Relaxed structures: Ni5GeAs2

Films of Ni5GeAs2 with (001) faces were cut to different thicknesses. Each has the bulk's composition, and bare surfaces. Indices refer to the conventional cell of the ordered crystal (Immm). The in-plane lattice was held at the bulk's, and all atoms relaxed.

Ni5GeAs2 (Immm), relaxed in PBEsol:
{"group": "Immm", "cell": {"a": 3.581, "b": 4.962, "c": 11.221}, "sites": [["As", "4i", 0, 0, 0.2105], ["Ge", "2d", 0, 0.5, 0], ["Ni", "2a", 0, 0, 0], ["Ni", "8l", 0, 0.2511, 0.3853]]}

Ni5GeAs2 (Immm), relaxed in r2SCAN+rVV10:
{"group": "Immm", "cell": {"a": 3.587, "b": 4.975, "c": 11.198}, "sites": [["As", "4i", 0, 0, 0.2097], ["Ge", "2d", 0, 0.5, 0], ["Ni", "2a", 0, 0, 0], ["Ni", "8l", 0, 0.2504, 0.3845]]}

The (001) surface of Ni5GeAs2 (Immm), 5.6 Å film, relaxed in r2SCAN:
8
Lattice="4.9948 0 0 0 3.601 0 0 0 17.7235" pbc="T T F"
As 2.497 1.801 6.526
Ni 1.266 0 7.631
Ni 3.729 0 7.631
Ge 0 1.801 8.862
Ni 2.497 1.801 8.862
Ni 1.266 0 10.093
Ni 3.729 0 10.093
As 2.497 1.801 11.197

The (001) surface of Ni5GeAs2 (Immm), 5.6 Å film, relaxed in PBEsol:
8
Lattice="4.9623 0 0 0 3.5806 0 0 0 17.7235" pbc="T T F"
As 2.481 1.79 6.529
Ni 1.252 0 7.628
Ni 3.71 0 7.628
Ge 0 1.79 8.862
Ni 2.481 1.79 8.862
Ni 1.252 0 10.095
Ni 3.71 0 10.095
As 2.481 1.79 11.195

The (001) surface of Ni5GeAs2 (Immm), 5.6 Å film, relaxed in r2SCAN+rVV10:
8
Lattice="4.9751 0 0 0 3.586 0 0 0 17.7235" pbc="T T F"
As 2.488 1.793 6.524
Ni 1.259 0 7.631
Ni 3.716 0 7.631
Ge 0 1.793 8.862
Ni 2.488 1.793 8.862
Ni 1.259 0 10.092
Ni 3.716 0 10.092
As 2.488 1.793 11.199

The (001) surface of Ni5GeAs2 (Immm), 11.2 Å film, relaxed in r2SCAN:
16
Lattice="4.9948 0 0 0 3.601 0 0 0 23.3342" pbc="T T F"
As 2.497 1.801 6.56
Ni 1.274 0 7.629
Ni 3.721 0 7.629
Ge 0 1.801 8.686
Ni 2.497 1.801 8.898
Ni 1.242 0 10.146
Ni 3.753 0 10.146
As 2.497 1.801 11.223
As 0 0 12.111
Ni 1.256 1.801 13.188
Ni 3.739 1.801 13.188
Ni 0 0 14.436
Ge 2.497 0 14.648
Ni 1.223 1.801 15.706
Ni 3.772 1.801 15.706
As 0 0 16.775

The (001) surface of Ni5GeAs2 (Immm), 11.2 Å film, relaxed in PBEsol:
16
Lattice="4.9623 0 0 0 3.5806 0 0 0 23.3342" pbc="T T F"
As 2.481 1.79 6.564
Ni 1.26 0 7.626
Ni 3.702 0 7.626
Ge 0 1.79 8.707
Ni 2.481 1.79 8.9
Ni 1.236 0 10.136
Ni 3.726 0 10.136
As 2.481 1.79 11.233
As 0 0 12.101
Ni 1.245 1.79 13.198
Ni 3.717 1.79 13.198
Ni 0 0 14.434
Ge 2.481 0 14.627
Ni 1.221 1.79 15.708
Ni 3.741 1.79 15.708
As 0 0 16.77

The (001) surface of Ni5GeAs2 (Immm), 11.2 Å film, relaxed in r2SCAN+rVV10:
16
Lattice="4.9751 0 0 0 3.586 0 0 0 23.3342" pbc="T T F"
As 2.488 1.793 6.563
Ni 1.267 0 7.634
Ni 3.708 0 7.634
Ge 0 1.793 8.705
Ni 2.488 1.793 8.902
Ni 1.236 0 10.146
Ni 3.739 0 10.146
As 2.488 1.793 11.225
As 0 0 12.109
Ni 1.251 1.793 13.188
Ni 3.724 1.793 13.188
Ni 0 0 14.432
Ge 2.488 0 14.629
Ni 1.221 1.793 15.7
Ni 3.754 1.793 15.7
As 0 0 16.772

The (001) surface of Ni5GeAs2 (Immm), 16.8 Å film, relaxed in r2SCAN:
24
Lattice="4.9948 0 0 0 3.601 0 0 0 28.945" pbc="T T F"
As 2.497 1.801 6.56
Ni 1.274 0 7.627
Ni 3.721 0 7.627
Ge 0 1.801 8.679
Ni 2.497 1.801 8.896
Ni 1.242 0 10.147
Ni 3.753 0 10.147
As 2.497 1.801 11.215
As 0 0 12.115
Ni 1.247 1.801 13.175
Ni 3.748 1.801 13.175
Ni 0 0 14.472
Ge 2.497 0 14.472
Ni 1.247 1.801 15.77
Ni 3.748 1.801 15.77
As 0 0 16.83
As 2.497 1.801 17.73
Ni 1.242 0 18.798
Ni 3.753 0 18.798
Ni 2.497 1.801 20.049
Ge 0 1.801 20.266
Ni 1.274 0 21.318
Ni 3.721 0 21.318
As 2.497 1.801 22.385

The (001) surface of Ni5GeAs2 (Immm), 16.8 Å film, relaxed in PBEsol:
24
Lattice="4.9623 0 0 0 3.5806 0 0 0 28.945" pbc="T T F"
As 2.481 1.79 6.567
Ni 1.261 0 7.627
Ni 3.702 0 7.627
Ge 0 1.79 8.703
Ni 2.481 1.79 8.901
Ni 1.236 0 10.139
Ni 3.726 0 10.139
As 2.481 1.79 11.229
As 0 0 12.106
Ni 1.236 1.79 13.187
Ni 3.727 1.79 13.187
Ni 0 0 14.472
Ge 2.481 0 14.472
Ni 1.236 1.79 15.758
Ni 3.727 1.79 15.758
As 0 0 16.839
As 2.481 1.79 17.716
Ni 1.236 0 18.806
Ni 3.726 0 18.806
Ni 2.481 1.79 20.044
Ge 0 1.79 20.242
Ni 1.261 0 21.318
Ni 3.702 0 21.318
As 2.481 1.79 22.378

The (001) surface of Ni5GeAs2 (Immm), 16.8 Å film, relaxed in r2SCAN+rVV10:
24
Lattice="4.9751 0 0 0 3.586 0 0 0 28.945" pbc="T T F"
As 2.488 1.793 6.57
Ni 1.267 0 7.638
Ni 3.708 0 7.638
Ge 0 1.793 8.705
Ni 2.488 1.793 8.907
Ni 1.237 0 10.153
Ni 3.738 0 10.153
As 2.488 1.793 11.224
As 0 0 12.118
Ni 1.242 1.793 13.181
Ni 3.733 1.793 13.181
Ni 0 0 14.472
Ge 2.488 0 14.472
Ni 1.242 1.793 15.764
Ni 3.733 1.793 15.764
As 0 0 16.827
As 2.488 1.793 17.721
Ni 1.237 0 18.792
Ni 3.738 0 18.792
Ni 2.488 1.793 20.038
Ge 0 1.793 20.24
Ni 1.267 0 21.307
Ni 3.708 0 21.307
As 2.488 1.793 22.375
